Monoclinic SmPb2VO6 from first principles

The starting structure is that of YPb2SbO6 (C2/c), with Y replaced by Sm, and Sb replaced by V.

VASP relaxed the atoms and the lattice in PBE+U, with PBE PAW potentials (O, V_pv, Sm_3, Pb_d), a 520 eV cutoff, Gaussian smearing of 0.05 eV, U = 3.25 eV on V d and 5×5×2 k-points along the computed cell's own vectors. r2SCAN was run once at that geometry, with no U, from the same starting spins. The spins are collinear and spin–orbit coupling is left out, so no moment has an orbital part. An atom's moment is the part within a sphere round it, so the atoms' moments needn't add up to the cell's.

Computing times, on virtual CPUs of a shared server
Method | k-points | Work | Runs | Total CPU time
PBE+U (VASP) | 5×5×2 | 1 cell of 20 atoms, relaxed | 3 | 83 min
r2SCAN (VASP) | 5×5×2 | 1 cell of 20 atoms, fixed geometry | 1 | 57 min
A total includes any relaxation, mostly from another method's geometry, and further runs for band edges, spin states, other properties or references, whose cells and meshes can differ.

A machine-learned potential finds that the relaxed structure, once disturbed, distorts and gains about 15 meV per atom or more. The 4f electrons of Sm are frozen in the core, as in Sm³⁺, so no computed moment includes theirs. By Hund's rules the free ion has 0.71 μB, from spin and orbit together, and a crystal's field can lower that. The PBE+U formation energy is against the pure elements, each relaxed by the same method but with no U on V. It includes the fitted corrections of Wang et al. (2021) that the Materials Project uses: −0.687 eV for each O and −1.700 eV for each V. In a test on known compounds, such values lay typically 0.05 eV per atom from measured enthalpies, and over 0.18 in one case of ten. It doesn't show whether the crystal is stable against other compounds.

The crystal is monoclinic (C2/c). Its 20-atom cell in JSON:
{"lattice_angstrom": [[5.0955, -2.8577, 0.0315], [5.0955, 2.8577, 0.0315], [-3.2209, 0.0, 9.8085]], "species": ["O", "O", "O", "O", "O", "O", "O", "O", "O", "O", "O", "O", "V", "V", "Sm", "Sm", "Pb", "Pb", "Pb", "Pb"], "fractional": [[0.8977, 0.3034, 0.0762], [0.6966, 0.1023, 0.4238], [0.1023, 0.6966, 0.9238], [0.3034, 0.8977, 0.5762], [0.1002, 0.2135, 0.851], [0.7865, 0.8998, 0.649], [0.8998, 0.7865, 0.149], [0.2135, 0.1002, 0.351], [0.3103, 0.3642, 0.5986], [0.6358, 0.6897, 0.9014], [0.6897, 0.6358, 0.4014], [0.3642, 0.3103, 0.0986], [0.0, 0.5, 0.0], [0.5, 0.0, 0.5], [0.7576, 0.2424, 0.25], [0.2424, 0.7576, 0.75], [0.365, 0.8976, 0.1151], [0.1024, 0.635, 0.3849], [0.635, 0.1024, 0.8849], [0.8976, 0.365, 0.6151]]}

Spin moments in μB, without the 4f electrons of Sm, in the same order of atoms:
PBE+U: 0.00 0.00 0.00 0.00 0.00 0.00 0.00 0.00 0.00 0.00 0.00 0.00 0.00 0.00 0.00 0.00 0.00 0.00 0.00 0.00
r2SCAN: 0.00 0.00 0.00 0.00 0.00 0.00 0.00 0.00 0.00 0.00 0.00 0.00 0.00 0.00 0.00 0.00 0.00 0.00 0.00 0.00

Net spin moment of the 20-atom cell, without the 4f electrons of Sm: PBE+U gives 0.00 μB, r2SCAN gives 0.01 μB
Formation energy: PBE+U gives −2.349 eV/atom
Volume: PBE+U gives 14.31 Å³ per atom

In PBE+U the state given has no atom with a moment of 0.1 μB or more, and a gap at the computed k-points. Its spins started with sizes of 3 μB on V. The crystal was first relaxed from a start with parallel spins, and one other pattern of signs was then tried at that geometry. That ended with much the same moments as the first. An order that wasn't tried may lie lower. The relaxation kept the symmetry of the atoms and their starting spins. Any distortions of under 0.02 Å were then averaged out.